Computed properties of SrSbBr (Fmmm)

This crystal was modelled from BaSbBr (Fmmm; itself made from BaTe2 by substitution) by replacing Ba by Sr.

Structure relaxed by PBE in the program VASP. Relaxed separately: the machine-learned potential SevenNet-0.

Computing times, on virtual CPUs of a shared server
Method | k-points | One run
PBE (VASP) | 7×7×7 | 3.8 min on 1 CPU
r2SCAN (VASP) | 7×7×7 | 4.5 min on 4 CPUs
SevenNet-0 | n/a | under 1 s on 1 CPU
One run is the wall time to compute the 6-atom cell from scratch, at fixed geometry with those k-points, plus any analysis of its bands, orbitals and charges, which differs between methods.

A machine-learned potential finds that this structure, once disturbed, distorts and gains at least 42 meV per atom. The density of states is a broadened average over interpolated bands, and can be 20% or more from the value at the Fermi level itself. The formation energy's elemental references include the Br2 molecule.

Property | Method and value
Formation energy (eV/atom) | PBE gives −1.187, SevenNet-0 gives −1.275
Volume per atom (Å³) | PBE gives 34.50, SevenNet-0 gives 34.63
Density of states at E_F (states/eV per atom) | PBE gives 0.54

It has no band gap in PBE, and the states at the Fermi level are mainly Sb p.

At 0 K, SevenNet-0 finds a vibration that is very soft or unstable.

{"space_group": "Fmmm (No. 69)", "abc_angstrom": [7.673, 9.235, 11.686], "angles": [90, 90, 90], "sites": [["Br", "8i", 0, 0, 0.1711], ["Sb", "8h", 0, 0.3515, 0], ["Sr", "8f", 0.25, 0.25, 0.25]]}